Relaxed structures: InGa4P5

A uniaxial stress strained InGa4P5 along [0001]. Positive strain is tensile. Indices refer to the conventional cell of the ordered crystal (R3m). On the cubic axes of the simpler crystal in which Ga and In aren't told apart, [0001] is of the type <111>. The atoms and the rest of the lattice relaxed, so that the only stress is the imposed one.

InGa4P5 (R3m), relaxed in SG4 (VASP):
{"group": "R3m", "cell": {"a": 3.895, "c": 47.884}, "sites": [["Ga", "3a", 0, 0, 0.1991], ["Ga", "3a", 0, 0, 0.4026], ["Ga", "3a", 0, 0, 0.5973], ["Ga", "3a", 0, 0, 0.8009], ["In", "3a", 0, 0, 0.0006], ["P", "3a", 0, 0, 0.0534], ["P", "3a", 0, 0, 0.2482], ["P", "3a", 0, 0, 0.4517], ["P", "3a", 0, 0, 0.6461], ["P", "3a", 0, 0, 0.85]]}

InGa4P5 (R3m), -2% uniaxial strain along [0001], relaxed in r2SCAN (our DFT code):
{"group": "R3m", "cell": {"a": 3.932, "c": 47.185}, "sites": [["Ga", "3a", 0, 0, 0.1993], ["Ga", "3a", 0, 0, 0.4028], ["Ga", "3a", 0, 0, 0.5976], ["Ga", "3a", 0, 0, 0.8011], ["In", "3a", 0, 0, 0.9998], ["P", "3a", 0, 0, 0.1498], ["P", "3a", 0, 0, 0.3536], ["P", "3a", 0, 0, 0.5481], ["P", "3a", 0, 0, 0.7515], ["P", "3a", 0, 0, 0.9464]]}

InGa4P5 (R3m), -2% uniaxial strain along [0001], relaxed in PBEsol (our DFT code):
{"group": "R3m", "cell": {"a": 3.922, "c": 47.034}, "sites": [["Ga", "3a", 0, 0, 0.1994], ["Ga", "3a", 0, 0, 0.4028], ["Ga", "3a", 0, 0, 0.5977], ["Ga", "3a", 0, 0, 0.8011], ["In", "3a", 0, 0, 0.9997], ["P", "3a", 0, 0, 0.1498], ["P", "3a", 0, 0, 0.3535], ["P", "3a", 0, 0, 0.5481], ["P", "3a", 0, 0, 0.7515], ["P", "3a", 0, 0, 0.9464]]}

InGa4P5 (R3m), -2% uniaxial strain along [0001], relaxed in SG4 (VASP):
{"group": "R3m", "cell": {"a": 3.912, "c": 46.928}, "sites": [["Ga", "3a", 0, 0, 0.1994], ["Ga", "3a", 0, 0, 0.4029], ["Ga", "3a", 0, 0, 0.5976], ["Ga", "3a", 0, 0, 0.8011], ["In", "3a", 0, 0, 0.9997], ["P", "3a", 0, 0, 0.1498], ["P", "3a", 0, 0, 0.3536], ["P", "3a", 0, 0, 0.548], ["P", "3a", 0, 0, 0.7515], ["P", "3a", 0, 0, 0.9463]]}

InGa4P5 (R3m), -1% uniaxial strain along [0001], relaxed in r2SCAN (our DFT code):
{"group": "R3m", "cell": {"a": 3.924, "c": 47.667}, "sites": [["Ga", "3a", 0, 0, 0.1992], ["Ga", "3a", 0, 0, 0.4027], ["Ga", "3a", 0, 0, 0.5975], ["Ga", "3a", 0, 0, 0.8009], ["In", "3a", 0, 0, 0.9997], ["P", "3a", 0, 0, 0.1499], ["P", "3a", 0, 0, 0.3537], ["P", "3a", 0, 0, 0.5482], ["P", "3a", 0, 0, 0.7516], ["P", "3a", 0, 0, 0.9465]]}

InGa4P5 (R3m), -1% uniaxial strain along [0001], relaxed in PBEsol (our DFT code):
{"group": "R3m", "cell": {"a": 3.913, "c": 47.514}, "sites": [["Ga", "3a", 0, 0, 0.1993], ["Ga", "3a", 0, 0, 0.4027], ["Ga", "3a", 0, 0, 0.5976], ["Ga", "3a", 0, 0, 0.801], ["In", "3a", 0, 0, 0.9996], ["P", "3a", 0, 0, 0.1499], ["P", "3a", 0, 0, 0.3536], ["P", "3a", 0, 0, 0.5482], ["P", "3a", 0, 0, 0.7516], ["P", "3a", 0, 0, 0.9465]]}

InGa4P5 (R3m), -1% uniaxial strain along [0001], relaxed in SG4 (VASP):
{"group": "R3m", "cell": {"a": 3.903, "c": 47.406}, "sites": [["Ga", "3a", 0, 0, 0.1992], ["Ga", "3a", 0, 0, 0.4028], ["Ga", "3a", 0, 0, 0.5975], ["Ga", "3a", 0, 0, 0.801], ["In", "3a", 0, 0, 0.9996], ["P", "3a", 0, 0, 0.1499], ["P", "3a", 0, 0, 0.3537], ["P", "3a", 0, 0, 0.5482], ["P", "3a", 0, 0, 0.7516], ["P", "3a", 0, 0, 0.9465]]}

InGa4P5 (R3m), +1% uniaxial strain along [0001], relaxed in r2SCAN (our DFT code):
{"group": "R3m", "cell": {"a": 3.909, "c": 48.629}, "sites": [["Ga", "3a", 0, 0, 0.199], ["Ga", "3a", 0, 0, 0.4025], ["Ga", "3a", 0, 0, 0.5973], ["Ga", "3a", 0, 0, 0.8007], ["In", "3a", 0, 0, 0.9994], ["P", "3a", 0, 0, 0.1501], ["P", "3a", 0, 0, 0.3539], ["P", "3a", 0, 0, 0.5484], ["P", "3a", 0, 0, 0.7519], ["P", "3a", 0, 0, 0.9467]]}

InGa4P5 (R3m), +1% uniaxial strain along [0001], relaxed in PBEsol (our DFT code):
{"group": "R3m", "cell": {"a": 3.897, "c": 48.474}, "sites": [["Ga", "3a", 0, 0, 0.1993], ["Ga", "3a", 0, 0, 0.4027], ["Ga", "3a", 0, 0, 0.5975], ["Ga", "3a", 0, 0, 0.801], ["In", "3a", 0, 0, 0.0006], ["P", "3a", 0, 0, 0.0532], ["P", "3a", 0, 0, 0.2482], ["P", "3a", 0, 0, 0.4516], ["P", "3a", 0, 0, 0.6461], ["P", "3a", 0, 0, 0.8499]]}

InGa4P5 (R3m), +1% uniaxial strain along [0001], relaxed in SG4 (VASP):
{"group": "R3m", "cell": {"a": 3.887, "c": 48.364}, "sites": [["Ga", "3a", 0, 0, 0.199], ["Ga", "3a", 0, 0, 0.4025], ["Ga", "3a", 0, 0, 0.5973], ["Ga", "3a", 0, 0, 0.8007], ["In", "3a", 0, 0, 0.9993], ["P", "3a", 0, 0, 0.1502], ["P", "3a", 0, 0, 0.354], ["P", "3a", 0, 0, 0.5484], ["P", "3a", 0, 0, 0.7519], ["P", "3a", 0, 0, 0.9467]]}

InGa4P5 (R3m), +2% uniaxial strain along [0001], relaxed in r2SCAN (our DFT code):
{"group": "R3m", "cell": {"a": 3.902, "c": 49.111}, "sites": [["Ga", "3a", 0, 0, 0.1994], ["Ga", "3a", 0, 0, 0.4028], ["Ga", "3a", 0, 0, 0.5976], ["Ga", "3a", 0, 0, 0.8011], ["In", "3a", 0, 0, 0.0006], ["P", "3a", 0, 0, 0.0532], ["P", "3a", 0, 0, 0.248], ["P", "3a", 0, 0, 0.4515], ["P", "3a", 0, 0, 0.6459], ["P", "3a", 0, 0, 0.8498]]}

InGa4P5 (R3m), +2% uniaxial strain along [0001], relaxed in PBEsol (our DFT code):
{"group": "R3m", "cell": {"a": 3.89, "c": 48.954}, "sites": [["Ga", "3a", 0, 0, 0.1994], ["Ga", "3a", 0, 0, 0.4028], ["Ga", "3a", 0, 0, 0.5976], ["Ga", "3a", 0, 0, 0.8011], ["In", "3a", 0, 0, 0.0007], ["P", "3a", 0, 0, 0.0531], ["P", "3a", 0, 0, 0.2481], ["P", "3a", 0, 0, 0.4515], ["P", "3a", 0, 0, 0.646], ["P", "3a", 0, 0, 0.8498]]}

InGa4P5 (R3m), +2% uniaxial strain along [0001], relaxed in SG4 (VASP):
{"group": "R3m", "cell": {"a": 3.879, "c": 48.843}, "sites": [["Ga", "3a", 0, 0, 0.1994], ["Ga", "3a", 0, 0, 0.4028], ["Ga", "3a", 0, 0, 0.5976], ["Ga", "3a", 0, 0, 0.8011], ["In", "3a", 0, 0, 0.0008], ["P", "3a", 0, 0, 0.0532], ["P", "3a", 0, 0, 0.248], ["P", "3a", 0, 0, 0.4515], ["P", "3a", 0, 0, 0.6459], ["P", "3a", 0, 0, 0.8498]]}

InGa4P5 (R3m), +2% uniaxial strain along [0001], other dimensions held, relaxed in r2SCAN (our DFT code):
{"group": "R3m", "cell": {"a": 3.916, "c": 49.111}, "sites": [["Ga", "3a", 0, 0, 0.1994], ["Ga", "3a", 0, 0, 0.4028], ["Ga", "3a", 0, 0, 0.5976], ["Ga", "3a", 0, 0, 0.8011], ["In", "3a", 0, 0, 0.0006], ["P", "3a", 0, 0, 0.0532], ["P", "3a", 0, 0, 0.2481], ["P", "3a", 0, 0, 0.4515], ["P", "3a", 0, 0, 0.646], ["P", "3a", 0, 0, 0.8498]]}

InGa4P5 (R3m), +2% uniaxial strain along [0001], other dimensions held, relaxed in PBEsol (our DFT code):
{"group": "R3m", "cell": {"a": 3.905, "c": 48.954}, "sites": [["Ga", "3a", 0, 0, 0.1989], ["Ga", "3a", 0, 0, 0.4024], ["Ga", "3a", 0, 0, 0.5973], ["Ga", "3a", 0, 0, 0.8006], ["In", "3a", 0, 0, 0.9994], ["P", "3a", 0, 0, 0.1502], ["P", "3a", 0, 0, 0.3539], ["P", "3a", 0, 0, 0.5485], ["P", "3a", 0, 0, 0.7519], ["P", "3a", 0, 0, 0.9469]]}

InGa4P5 (R3m), +2% uniaxial strain along [0001], other dimensions held, relaxed in SG4 (VASP):
{"group": "R3m", "cell": {"a": 3.895, "c": 48.843}, "sites": [["Ga", "3a", 0, 0, 0.1993], ["Ga", "3a", 0, 0, 0.4028], ["Ga", "3a", 0, 0, 0.5976], ["Ga", "3a", 0, 0, 0.8011], ["In", "3a", 0, 0, 0.0007], ["P", "3a", 0, 0, 0.0532], ["P", "3a", 0, 0, 0.2481], ["P", "3a", 0, 0, 0.4515], ["P", "3a", 0, 0, 0.646], ["P", "3a", 0, 0, 0.8498]]}
